Relaxed structures: Mg3PtPd2Ga3

Films of Mg3PtPd2Ga3 with (10-10) faces were cut to different thicknesses. Each has the bulk's composition, and bare surfaces. Indices refer to the conventional cell of the ordered crystal (P-62m). The in-plane lattice was held at the bulk's, and all atoms relaxed.

Mg3PtPd2Ga3 (P-62m), relaxed in r2SCAN (VASP):
{"group": "P-62m", "cell": {"a": 6.929, "c": 3.636}, "sites": [["Ga", "3g", 0, 0.7348, 0.5], ["Mg", "3f", 0, 0.3992, 0], ["Pd", "2d", "1/3", "2/3", 0.5], ["Pt", "1a", 0, 0, 0]]}

Mg3PtPd2Ga3 (P-62m), relaxed in PBEsol (VASP):
{"group": "P-62m", "cell": {"a": 6.927, "c": 3.606}, "sites": [["Ga", "3g", 0, 0.7341, 0.5], ["Mg", "3f", 0, 0.399, 0], ["Pd", "2d", "1/3", "2/3", 0.5], ["Pt", "1a", 0, 0, 0]]}

The (10-10) surface of Mg3PtPd2Ga3 (P-62m), 6.0 Å film, relaxed in r2SCAN (VASP):
9
Lattice="6.9304 0 0 0 3.6355 0 0 0 17.7872" pbc="T T F"
Mg 4.961 0 6.654
Pd 6.916 1.818 6.994
Ga 2.493 1.818 7.285
Mg 0.671 0 8.894
Pt 3.42 0 8.894
Ga 5.287 1.818 8.894
Ga 2.493 1.818 10.502
Pd 6.916 1.818 10.793
Mg 4.961 0 11.134

The (10-10) surface of Mg3PtPd2Ga3 (P-62m), 6.0 Å film, relaxed in PBEsol (VASP):
9
Lattice="6.9271 0 0 0 3.6055 0 0 0 17.7872" pbc="T T F"
Mg 4.961 0 6.636
Pd 6.916 1.803 6.999
Ga 2.481 1.803 7.281
Mg 0.673 0 8.894
Pt 3.425 0 8.894
Ga 5.286 1.803 8.894
Ga 2.481 1.803 10.506
Pd 6.916 1.803 10.788
Mg 4.961 0 11.151

The (10-10) surface of Mg3PtPd2Ga3 (P-62m), 12.0 Å film, relaxed in r2SCAN (VASP):
18
Lattice="6.9304 0 0 0 3.6355 0 0 0 23.7862" pbc="T T F"
Mg 4.994 0 6.642
Pd 0.001 1.818 6.963
Ga 2.506 1.818 7.301
Mg 0.675 0 8.902
Pt 3.449 0 8.91
Ga 5.31 1.818 8.893
Ga 2.505 1.818 10.463
Pd 6.911 1.818 10.927
Mg 4.836 0 11.277
Mg 1.371 0 12.51
Pd 3.446 1.818 12.859
Ga 5.97 1.818 13.323
Mg 4.14 0 14.884
Pt 6.914 0 14.877
Ga 1.845 1.818 14.893
Ga 5.971 1.818 16.486
Pd 3.466 1.818 16.823
Mg 1.529 0 17.144

The (10-10) surface of Mg3PtPd2Ga3 (P-62m), 12.0 Å film, relaxed in PBEsol (VASP):
18
Lattice="6.9271 0 0 0 3.6055 0 0 0 23.7862" pbc="T T F"
Mg 4.991 0 6.624
Pd 0 1.803 6.981
Ga 2.489 1.803 7.294
Mg 0.678 0 8.912
Pt 3.452 0 8.905
Ga 5.308 1.803 8.904
Ga 2.508 1.803 10.465
Pd 6.912 1.803 10.926
Mg 4.834 0 11.281
Mg 1.37 0 12.505
Pd 3.448 1.803 12.86
Ga 5.972 1.803 13.321
Mg 4.141 0 14.874
Pt 6.916 0 14.881
Ga 1.845 1.803 14.883
Ga 5.952 1.803 16.492
Pd 3.464 1.803 16.806
Mg 1.527 0 17.162

The (10-10) surface of Mg3PtPd2Ga3 (P-62m), 18.0 Å film, relaxed in r2SCAN (VASP):
27
Lattice="6.9304 0 0 0 3.6355 0 0 0 29.7852" pbc="T T F"
Mg 5.009 0 6.629
Pd 0.012 1.818 6.964
Ga 2.519 1.818 7.279
Mg 0.672 0 8.891
Pt 3.44 0 8.905
Ga 5.302 1.818 8.87
Ga 2.492 1.818 10.466
Pd 6.89 1.818 10.897
Mg 4.829 0 11.269
Mg 1.381 0 12.496
Pd 3.471 1.818 12.859
Ga 6.011 1.818 13.315
Pt 0.015 0 14.893
Mg 4.164 0 14.893
Ga 1.861 1.818 14.893
Ga 6.011 1.818 16.471
Pd 3.471 1.818 16.926
Mg 1.381 0 17.289
Mg 4.829 0 18.516
Pd 6.89 1.818 18.889
Ga 2.492 1.818 19.319
Mg 0.672 0 20.894
Pt 3.44 0 20.88
Ga 5.302 1.818 20.915
Ga 2.519 1.818 22.506
Pd 0.012 1.818 22.821
Mg 5.009 0 23.157

The (10-10) surface of Mg3PtPd2Ga3 (P-62m), 18.0 Å film, relaxed in PBEsol (VASP):
27
Lattice="6.9271 0 0 0 3.6055 0 0 0 29.7852" pbc="T T F"
Mg 5.007 0 6.608
Pd 0.014 1.803 6.972
Ga 2.504 1.803 7.265
Mg 0.677 0 8.893
Pt 3.445 0 8.895
Ga 5.302 1.803 8.874
Ga 2.5 1.803 10.465
Pd 6.894 1.803 10.891
Mg 4.828 0 11.269
Mg 1.375 0 12.494
Pd 3.464 1.803 12.86
Ga 6.004 1.803 13.305
Pt 0.008 0 14.893
Mg 4.161 0 14.893
Ga 1.858 1.803 14.893
Ga 6.004 1.803 16.481
Pd 3.464 1.803 16.925
Mg 1.375 0 17.291
Mg 4.828 0 18.516
Pd 6.894 1.803 18.894
Ga 2.5 1.803 19.321
Mg 0.677 0 20.892
Pt 3.445 0 20.89
Ga 5.302 1.803 20.911
Ga 2.504 1.803 22.52
Pd 0.014 1.803 22.813
Mg 5.007 0 23.178
